Relaxed structures: Ba2Bi2O2Se3

In Ba2Bi2O2Se3, one Se atom in 9 (6-fold site) was replaced by P or S. All runs used one cell of 27 atoms, in which the atoms and the lattice relaxed.

P substituting for Se (6-fold site) in Ba2Bi2O2Se3 (C2/m), 1 in 9, spin-polarized, relaxed in PBEsol (VASP):
27
Lattice="3.896 6.2144 -5.7676 3.896 -6.2144 -5.7676 -9.7462 0 -0.0045" pbc="T T T"
Se 2.895 0.006 -11.497
Ba 5.984 0.007 -10.403
Bi 2.735 -2.058 -9.379
O 4.829 -2.069 -9.377
Bi 2.666 2.071 -9.449
O 4.785 2.071 -9.399
O -2.887 0.024 -7.951
Bi -0.784 0.118 -8.013
Se 2.771 -4.143 -7.315
Se 2.724 0.01 -7.347
Se 2.724 4.133 -7.347
Ba -4.051 -2.056 -6.906
Ba -4.107 2.071 -6.933
Se -1.001 -2.077 -5.73
Se -1.022 2.071 -5.73
Ba 2.088 -2.079 -4.636
Ba 2.096 2.071 -4.629
Se -4.655 -0.007 -4.154
Se -4.655 4.15 -4.154
P -4.521 -4.143 -4.134
Bi -1.161 -0.013 -3.611
O 0.933 -0.002 -3.609
Bi -4.68 -2.189 -2.245
O -6.782 -2.096 -2.183
O -6.776 2.071 -2.156
Bi -4.688 2.071 -2.126
Ba -7.947 -0.016 -1.139

S substituting for Se (6-fold site) in Ba2Bi2O2Se3 (C2/m), 1 in 9, relaxed in PBEsol (VASP):
27
Lattice="3.8887 6.234 -5.7477 3.8887 -6.234 -5.7477 -9.759 0 -0.0259" pbc="T T T"
Ba 5.998 0.002 -10.369
Bi 2.73 -2.073 -9.369
Bi 2.719 2.078 -9.393
O 4.81 2.078 -9.364
O 4.828 -2.075 -9.343
O -2.916 0.006 -7.917
Bi -0.82 0.05 -7.938
Se 2.688 0.009 -7.355
Se 2.688 4.147 -7.355
Se 2.702 -4.156 -7.342
Ba -4.081 -2.082 -6.882
Ba -4.1 2.078 -6.903
Se -0.978 -2.063 -5.776
Se -0.993 2.078 -5.759
Ba 2.11 -2.08 -4.621
Ba 2.106 2.078 -4.609
Se -4.675 -0.007 -4.178
Se -4.675 4.163 -4.178
S -4.723 -4.156 -4.107
Bi -1.159 -0.005 -3.621
O 0.939 -0.003 -3.596
O -6.805 -2.084 -2.169
Bi -4.709 -2.128 -2.19
O -6.796 2.078 -2.151
Bi -4.697 2.078 -2.144
Ba -7.969 0.004 -1.135
Se -4.866 -0.015 -0.028
